Ta2Nb2C2TeS (Pmn21)

Ta2Nb2C2TeS was modelled from TaNbCTe (Imm2; itself made from TaP by substitution) by making a 2 + 2 superlattice of Te and S (010) planes (on the ordered crystal's own axes).

Structure relaxed by PBE in the program VASP. Relaxed separately: the machine-learned potential PET-OMAD-S.

Computing times, on virtual CPUs of a shared server
Method | k-points | One run
PBE (VASP) | 10×5×3 | 4.6 min on 4 CPUs
PET-OMAD-S | n/a | under 1 s on 1 CPU
One run is the wall time to compute the 16-atom cell from scratch, at fixed geometry with those k-points, plus any analysis of its bands, orbitals and charges, which differs between methods.

The density of states is a broadened average over interpolated bands, and can be 20% or more from the value at the Fermi level itself. The formation energy's elemental references include diamond-cubic C and the S8 molecule. A review of the runs doubts the density of states, as the average over energy may be far from the value at the Fermi level itself, and can even change the other way.

data_Ta2Nb2C2TeS
_symmetry_space_group_name_H-M 'Pmn21'
_symmetry_Int_Tables_number 31
_cell_length_a 3.132
_cell_length_b 6.608
_cell_length_c 11.563
_cell_angle_alpha 90
_cell_angle_beta 90
_cell_angle_gamma 90
loop_
_atom_site_label
_atom_site_fract_x
_atom_site_fract_y
_atom_site_fract_z
C1 0 0.1247 0.5812
C2 0 0.6293 0.5839
Nb1 0 0.8931 0.2297
Nb2 0 0.3538 0.2268
S1 0 0.8758 0.8367
Te1 0 0.3783 0.836
Ta1 0 0.1156 0.0177
Ta2 0 0.6323 0.024

Property | Method and value
Formation energy (eV/atom) | PBE gives −0.268, PET-OMAD-S gives −0.332
Volume per atom (Å³) | PBE gives 14.96, PET-OMAD-S gives 14.58
Bulk modulus (GPa) | PET-OMAD-S gives 211
Density of states within 0.4 eV of E_F (states/eV per atom) | PBE gives 0.27

It has no band gap in PBE, and the states at the Fermi level are mainly Ta d and Nb d.

At 0 K, PET-OMAD-S finds no imaginary vibration in a supercell of 32 atoms.